Relaxed structures: Ni2GaAl2

In Ni2GaAl2, every Ni atom was replaced by Cu or Pt. Each began in the structure of Ni2GaAl2, and the atoms and the lattice relaxed within its symmetry.

Pt2GaAl2 (P3m1), held on the lattice of Ni2GaAl2, relaxed in PBEsol (VASP):
{"group": "P3m1", "cell": {"a": 3.997, "c": 4.856}, "sites": [["Al", "1a", 0, 0, 0.9991], ["Al", "1c", "2/3", "1/3", 0.3575], ["Ga", "1b", "1/3", "2/3", 0.6424], ["Pt", "1b", "1/3", "2/3", 0.1611], ["Pt", "1c", "2/3", "1/3", 0.8399]]}
